Relaxed structures: Ba2TiMoO6

In Ba2TiMoO6, one O atom in 18 was replaced by N, S or Cl. All runs used one cell of 30 atoms, in which the atoms and the lattice relaxed.

Ba2TiMoO6 (I4/mmm), relaxed in HSE06:
{"group": "I4/mmm", "cell": {"a": 5.655, "c": 7.985}, "sites": [["Ba", "4d", 0, 0.5, 0.25], ["Mo", "2b", 0, 0, 0.5], ["O", "4e", 0, 0, 0.2508], ["O", "8h", 0.2494, 0.2494, 0.5], ["Ti", "2a", 0, 0, 0]]}

N substituting for O in Ba2TiMoO6 (I4/mmm), 1 in 18, relaxed in r2SCAN:
{"group": "Fmm2", "cell": {"a": 8.035, "b": 24.112, "c": 8.089}, "sites": [["Ba", "8b", 0.25, 0.25, 0.0831], ["Ba", "16e", 0.2463, 0.0843, 0.5858], ["Mo", "4a", 0, 0, 0.8549], ["Mo", "8c", 0, 0.1672, 0.3324], ["N", "4a", 0, 0, 0.0712], ["O", "4a", 0, 0, 0.5738], ["O", "8c", 0, 0.0838, 0.8315], ["O", "8c", 0, 0.0839, 0.333], ["O", "8c", 0, 0.1668, 0.0838], ["O", "8c", 0, 0.1672, 0.5826], ["O", "8c", 0, 0.2498, 0.3339], ["O", "8d", 0.2489, 0, 0.3266], ["O", "16e", 0.2492, 0.1672, 0.333], ["Ti", "4a", 0, 0, 0.3439], ["Ti", "8c", 0, 0.1669, 0.8335]]}

N substituting for O in Ba2TiMoO6 (I4/mmm), 1 in 18, relaxed in PBEsol:
{"group": "Fmm2", "cell": {"a": 7.987, "b": 23.937, "c": 8.003}, "sites": [["Ba", "8b", 0.25, 0.25, 0.0828], ["Ba", "16e", 0.2465, 0.0834, 0.5849], ["Mo", "4a", 0, 0, 0.8504], ["Mo", "8c", 0, 0.167, 0.3323], ["N", "4a", 0, 0, 0.0757], ["O", "4a", 0, 0, 0.5791], ["O", "8c", 0, 0.0837, 0.832], ["O", "8c", 0, 0.084, 0.3328], ["O", "8c", 0, 0.1669, 0.0836], ["O", "8c", 0, 0.1672, 0.5823], ["O", "8c", 0, 0.2498, 0.3335], ["O", "8d", 0.2498, 0, 0.3311], ["O", "16e", 0.2492, 0.1671, 0.3328], ["Ti", "4a", 0, 0, 0.3372], ["Ti", "8c", 0, 0.1667, 0.8331]]}

S substituting for O in Ba2TiMoO6 (I4/mmm), 1 in 18, relaxed in r2SCAN:
{"group": "Fmm2", "cell": {"a": 8.027, "b": 24.111, "c": 8.36}, "sites": [["Ba", "8b", 0.25, 0.25, 0.083], ["Ba", "16e", 0.2452, 0.0881, 0.5836], ["Mo", "4a", 0, 0, 0.818], ["Mo", "8c", 0, 0.1675, 0.3337], ["O", "4a", 0, 0, 0.581], ["O", "8c", 0, 0.0852, 0.8201], ["O", "8c", 0, 0.0856, 0.3458], ["O", "8c", 0, 0.1666, 0.0868], ["O", "8c", 0, 0.1699, 0.5805], ["O", "8c", 0, 0.2499, 0.3331], ["O", "8d", 0.2477, 0, 0.8317], ["O", "16e", 0.25, 0.1678, 0.8332], ["S", "4a", 0, 0, 0.0858], ["Ti", "4a", 0, 0, 0.3553], ["Ti", "8c", 0, 0.167, 0.8318]]}

S substituting for O in Ba2TiMoO6 (I4/mmm), 1 in 18, relaxed in PBEsol:
{"group": "Fmm2", "cell": {"a": 7.973, "b": 23.942, "c": 8.295}, "sites": [["Ba", "8b", 0.25, 0.25, 0.083], ["Ba", "16e", 0.2453, 0.088, 0.5835], ["Mo", "4a", 0, 0, 0.8177], ["Mo", "8c", 0, 0.1674, 0.3337], ["O", "4a", 0, 0, 0.582], ["O", "8c", 0, 0.0848, 0.82], ["O", "8c", 0, 0.0853, 0.3457], ["O", "8c", 0, 0.1665, 0.0865], ["O", "8c", 0, 0.1698, 0.5806], ["O", "8c", 0, 0.25, 0.8331], ["O", "8d", 0.2485, 0, 0.8319], ["O", "16e", 0.2498, 0.1677, 0.3331], ["S", "4a", 0, 0, 0.0861], ["Ti", "4a", 0, 0, 0.3553], ["Ti", "8c", 0, 0.1671, 0.8319]]}

S substituting for O in Ba2TiMoO6 (I4/mmm), 1 in 18, relaxed in HSE06 (doubtful: the cells may differ in a second way, such as a distortion that only some of them made, so their differences needn't come from the stated change):
{"group": "Fmm2", "cell": {"a": 8.008, "b": 23.976, "c": 8.472}, "sites": [["Ba", "8b", 0.25, 0.25, 0.0805], ["Ba", "16e", 0.2475, 0.0902, 0.5809], ["Mo", "4a", 0, 0, 0.8178], ["Mo", "8c", 0, 0.1682, 0.3303], ["O", "4a", 0, 0, 0.5739], ["O", "8c", 0, 0.087, 0.8199], ["O", "8c", 0, 0.0881, 0.3499], ["O", "8c", 0, 0.1666, 0.0907], ["O", "8c", 0, 0.171, 0.5942], ["O", "8c", 0, 0.2458, 0.3395], ["O", "8d", 0.2434, 0, 0.8311], ["O", "16e", 0.2418, 0.1682, 0.8318], ["S", "4a", 0, 0, 0.0885], ["Ti", "4a", 0, 0, 0.3567], ["Ti", "8c", 0, 0.1642, 0.8201]]}

Cl substituting for O in Ba2TiMoO6 (I4/mmm), 1 in 18, relaxed in r2SCAN:
{"group": "Fmm2", "cell": {"a": 8.02, "b": 24.141, "c": 8.37}, "sites": [["Ba", "8b", 0.25, 0.25, 0.0833], ["Ba", "16e", 0.2447, 0.0896, 0.5837], ["Cl", "4a", 0, 0, 0.086], ["Mo", "4a", 0, 0, 0.8099], ["Mo", "8c", 0, 0.1677, 0.3339], ["O", "4a", 0, 0, 0.5808], ["O", "8c", 0, 0.0843, 0.343], ["O", "8c", 0, 0.0849, 0.8221], ["O", "8c", 0, 0.1666, 0.0858], ["O", "8c", 0, 0.1689, 0.5806], ["O", "8c", 0, 0.25, 0.3328], ["O", "8d", 0.2488, 0, 0.8324], ["O", "16e", 0.2493, 0.1676, 0.8332], ["Ti", "4a", 0, 0, 0.3625], ["Ti", "8c", 0, 0.1673, 0.8328]]}

Cl substituting for O in Ba2TiMoO6 (I4/mmm), 1 in 18, relaxed in PBEsol:
{"group": "Fmm2", "cell": {"a": 7.972, "b": 23.965, "c": 8.297}, "sites": [["Ba", "8b", 0.25, 0.25, 0.0833], ["Ba", "16e", 0.2446, 0.0895, 0.5837], ["Cl", "4a", 0, 0, 0.0859], ["Mo", "4a", 0, 0, 0.8103], ["Mo", "8c", 0, 0.1676, 0.3338], ["O", "4a", 0, 0, 0.5813], ["O", "8c", 0, 0.0842, 0.3428], ["O", "8c", 0, 0.0845, 0.8224], ["O", "8c", 0, 0.1666, 0.0858], ["O", "8c", 0, 0.1688, 0.5807], ["O", "8c", 0, 0.2499, 0.8328], ["O", "8d", 0.2494, 0, 0.8322], ["O", "16e", 0.2497, 0.1675, 0.8333], ["Ti", "4a", 0, 0, 0.3614], ["Ti", "8c", 0, 0.1673, 0.8329]]}

Cl substituting for O in Ba2TiMoO6 (I4/mmm), 1 in 18, relaxed in HSE06 (doubtful: the cells may differ in a second way, such as a distortion that only some of them made, so their differences needn't come from the stated change):
{"group": "Fmm2", "cell": {"a": 8.018, "b": 23.943, "c": 8.472}, "sites": [["Ba", "8b", 0.25, 0.25, 0.0817], ["Ba", "16e", 0.2459, 0.0926, 0.583], ["Cl", "4a", 0, 0, 0.0884], ["Mo", "4a", 0, 0, 0.8115], ["Mo", "8c", 0, 0.1682, 0.3321], ["O", "4a", 0, 0, 0.5781], ["O", "8c", 0, 0.0864, 0.8212], ["O", "8c", 0, 0.0864, 0.3443], ["O", "8c", 0, 0.1665, 0.0797], ["O", "8c", 0, 0.1697, 0.5907], ["O", "8c", 0, 0.2453, 0.3338], ["O", "8d", 0.2453, 0, 0.8346], ["O", "16e", 0.2399, 0.1677, 0.8324], ["Ti", "4a", 0, 0, 0.3665], ["Ti", "8c", 0, 0.164, 0.8289]]}
